Tetragonal Ba4Pt4In2SnPbGe8 from first principles

This crystal was built from BaPtSnGe2 (I4mm) by making a 1 + 1 superlattice of Sn and In (001) planes (on the ordered crystal's own axes), then replacing 50% of the Sn by Pb in an ordered pattern.

The geometry is from r2SCAN (our DFT code, 500 eV cutoff) under symmetry constraints. Values from the hybrid HSE06 (our DFT code), PBEsol (our DFT code) and the machine-learned potential MACE-MPA-0 follow a separate relaxation.

Computing times, on virtual CPUs of a shared AMD EPYC server
Method | k-points | One run
r2SCAN (our DFT code) | 5×5×5 | 3 min on 2 CPUs
r2SCAN (GPAW) | 5×5×5 | not given
PBEsol (our DFT code) | 5×5×5 | 3.1 min on 1 CPU
r2SCAN (our DFT code, second run) | 5×5×5 | 1.7 min on 2 CPUs
HSE06 (our DFT code) | 5×5×5 | 2.2 min on 16 CPUs
HSEsol (our DFT code) | 5×5×5 | 3.1 min on 16 CPUs
MACE-MPA-0 | n/a | under 1 s on 1 CPU
One run is the wall time to compute the 20-atom cell from scratch, at fixed geometry with those k-points, plus any analysis of its bands, orbitals and charges, which differs between methods.

HSE06 tends to make a metal's bands too wide and its moments too large, so a GGA is often nearer to measurement. The density of states is a broadened average over interpolated bands, and can be 20% or more from the value at the Fermi level itself.

{"space_group": "I4mm (No. 107)", "abc_angstrom": [6.664, 6.664, 21.362], "angles": [90, 90, 90], "sites": [["Ge", "8c", 0.2484, 0.2484, 0.1235], ["Ge", "8c", 0.2545, 0.2545, 0.3713], ["In", "4b", 0, 0.5, 0.1994], ["Pb", "2a", 0, 0, 0.4483], ["Sn", "2a", 0, 0, 0.9482], ["Ba", "2a", 0, 0, 0.2506], ["Ba", "2a", 0, 0, 0.7485], ["Ba", "4b", 0, 0.5, 0.0008], ["Pt", "2a", 0, 0, 0.0756], ["Pt", "2a", 0, 0, 0.5796], ["Pt", "4b", 0, 0.5, 0.3269]]}

Property | r2SCAN | HSE06 | PBEsol | MACE-MPA-0
Formation energy (eV/atom) | −0.647 | −0.651 | −0.639 | −0.583
Volume per atom (Å³) | 23.71 | 23.57 | 23.09 | 24.27
Bulk modulus (GPa) | n/a | n/a | n/a | 63
Density of states within 0.4 eV of E_F (states/eV per atom) | 0.35 | 0.29 | 0.36 | n/a

It has no band gap in r2SCAN. It has none in HSE06 or HSEsol either.

At 0 K, PBEsol finds no imaginary vibration at the zone centre.